Relaxed structures: ScCu2O4

One point defect at a time was put into ScCu2O4: O vacancy; Sc vacancy; He interstitial. The perfect cell has 28 atoms. Its lattice was held, and the atoms relaxed.

A neutral O vacancy in ScCu2O4 (I41/a), 28-atom cell, spin-polarized, relaxed in r2SCAN:
27
Lattice="2.7149 2.7149 -4.6764 2.7149 2.7149 4.6764 5.4298 -5.4298 0" pbc="T T T"
Cu 8.149 -1.453 -3.583
Cu 2.697 1.391 -3.416
O 4.344 -0.789 -2.871
O 6.515 0.801 -2.841
O 7.244 -1.761 -1.752
O 3.541 1.666 -1.764
Cu 6.784 -0.047 -1.181
Cu 4.072 -0.023 -1.149
Cu 1.299 0.059 -1.023
O 4.626 -1.743 -0.516
O 6.264 1.614 -0.511
O 4.602 3.771 -0.459
Sc 2.834 2.784 0.028
O 9.178 0.865 0.441
O 7.066 -0.831 0.481
O 3.815 0.817 0.528
O 1.662 -0.851 0.558
Cu 5.44 -1.411 1.145
Cu 5.433 1.356 1.172
O 7.095 -3.582 1.656
O 3.725 3.704 2.042
Sc 8.099 0.098 2.202
Sc 2.725 0.014 2.337
O 6.277 -1.046 2.767
O 4.608 1.078 2.824
Cu 6.813 -2.717 3.427
Sc 5.431 0.003 4.636

A neutral O vacancy in ScCu2O4 (I41/a), 28-atom cell, spin-polarized, relaxed in PBEsol (doubtful):
27
Lattice="2.7071 2.7071 -4.6583 2.7071 2.7071 4.6583 5.4142 -5.4142 0" pbc="T T T"
Cu 2.69 1.392 -3.411
O 4.339 -0.787 -2.86
O 6.478 0.795 -2.838
O 3.537 1.662 -1.76
O 7.213 -1.784 -1.722
Cu 6.765 -0.052 -1.178
Cu 4.052 -0.019 -1.158
Cu 1.303 0.058 -1.025
O 4.594 -1.716 -0.528
O 6.259 1.618 -0.52
O 4.584 3.763 -0.46
Sc 2.811 2.777 0.039
O 9.164 0.872 0.442
O 7.061 -0.827 0.488
O 3.781 0.814 0.506
O 1.661 -0.851 0.558
Cu 5.431 -4.136 1.097
Cu 5.421 -1.406 1.14
Cu 5.412 1.347 1.158
O 7.09 -3.567 1.673
O 3.722 3.689 2.021
Sc 8.08 0.095 2.205
Sc 2.725 0.006 2.33
O 6.27 -1.044 2.771
O 4.576 1.051 2.812
Cu 6.798 -2.705 3.424
Sc 5.409 0.005 4.613

A neutral Sc vacancy in ScCu2O4 (I41/a), 28-atom cell, spin-polarized, relaxed in r2SCAN:
{"group": "C2", "cell": {"a": 7.679, "b": 9.353, "c": 7.679, "beta": 90.0}, "sites": [["Cu", "4c", 0.1112, 0.8727, 0.8668], ["Cu", "4c", 0.1237, 0.6263, 0.6184], ["Cu", "4c", 0.1289, 0.3785, 0.3744], ["Cu", "4c", 0.1368, 0.1215, 0.1241], ["O", "4c", 0.0138, 0.7012, 0.8061], ["O", "4c", 0.0361, 0.1994, 0.3232], ["O", "4c", 0.0801, 0.4441, 0.6965], ["O", "4c", 0.084, 0.9481, 0.2329], ["O", "4c", 0.1726, 0.8053, 0.526], ["O", "4c", 0.1959, 0.0521, 0.914], ["O", "4c", 0.1994, 0.2929, 0.0284], ["O", "4c", 0.234, 0.5566, 0.4225], ["Sc", "2b", 0, 0.0017, 0.5], ["Sc", "4c", 0.2419, 0.2503, 0.7589]]}

A neutral Sc vacancy in ScCu2O4 (I41/a), 28-atom cell, spin-polarized, relaxed in PBEsol:
{"group": "C2", "cell": {"a": 7.657, "b": 9.317, "c": 7.657, "beta": 90.0}, "sites": [["Cu", "4c", 0.112, 0.8732, 0.8669], ["Cu", "4c", 0.1236, 0.6261, 0.6186], ["Cu", "4c", 0.1287, 0.378, 0.3751], ["Cu", "4c", 0.1363, 0.1218, 0.1242], ["O", "4c", 0.0134, 0.7007, 0.8073], ["O", "4c", 0.0343, 0.1986, 0.324], ["O", "4c", 0.0805, 0.4434, 0.6991], ["O", "4c", 0.0842, 0.9477, 0.2338], ["O", "4c", 0.1723, 0.8053, 0.5241], ["O", "4c", 0.1977, 0.2942, 0.0276], ["O", "4c", 0.1986, 0.0533, 0.9135], ["O", "4c", 0.2345, 0.5565, 0.4222], ["Sc", "2b", 0, 0.0017, 0.5], ["Sc", "4c", 0.2419, 0.2504, 0.7587]]}

A neutral He interstitial in ScCu2O4 (I41/a), 28-atom cell, spin-polarized, relaxed in r2SCAN:
29
Lattice="2.7149 2.7149 -4.6764 2.7149 2.7149 4.6764 5.4298 -5.4298 0" pbc="T T T"
Cu 8.147 -1.523 -3.428
O 4.322 -0.747 -2.856
O 6.426 0.864 -2.866
Sc 5.379 2.732 -2.36
O 3.479 1.729 -1.879
O 7.225 -1.649 -1.785
Cu 6.73 0.029 -1.174
Cu 4.03 0.135 -1.224
Cu 9.431 -0.058 -1.147
O 6.256 -3.828 -0.485
O 4.592 -1.397 -0.548
O 6.222 1.698 -0.535
O 4.516 3.721 -0.542
Sc 8.054 -2.695 0.006
Sc 7.978 2.801 -0.017
He 4.398 -3.122 0.061
O 3.695 0.891 0.442
O 1.59 -0.808 0.456
O 7.015 -0.778 0.533
O 9.199 0.533 0.59
Cu 5.368 1.406 1.143
Cu 5.342 4.054 1.144
Cu 5.366 -1.262 1.196
O 7.035 -3.52 1.858
O 3.691 3.511 1.864
Sc 8.096 0.002 2.322
O 4.518 1.08 2.828
O 6.211 -1.081 2.911
Cu 4.014 2.711 3.491

A neutral He interstitial in ScCu2O4 (I41/a), 28-atom cell, spin-polarized, relaxed in PBEsol:
29
Lattice="2.7071 2.7071 -4.6583 2.7071 2.7071 4.6583 5.4142 -5.4142 0" pbc="T T T"
Cu 8.123 -1.505 -3.416
O 4.301 -0.763 -2.859
O 6.408 0.86 -2.873
Sc 5.365 2.721 -2.357
O 3.452 1.746 -1.873
O 7.22 -1.651 -1.778
Cu 6.713 0.025 -1.174
Cu 4.013 0.141 -1.223
Cu 9.403 -0.051 -1.136
O 4.622 -1.386 -0.553
O 6.232 -3.799 -0.468
O 6.187 1.686 -0.531
O 4.514 3.699 -0.523
He 4.371 -3.112 0.011
Sc 8.03 -2.681 0.015
Sc 7.953 2.763 -0.017
O 1.583 -0.833 0.475
O 7.012 -0.782 0.539
O 3.676 0.895 0.46
O 9.154 0.566 0.607
Cu 5.345 1.393 1.141
Cu 5.326 4.045 1.145
Cu 5.359 -1.26 1.185
O 7.028 -3.523 1.846
O 3.682 3.52 1.845
Sc 8.071 0.011 2.324
O 4.514 1.056 2.816
O 6.18 -1.064 2.889
Cu 4.001 2.699 3.482
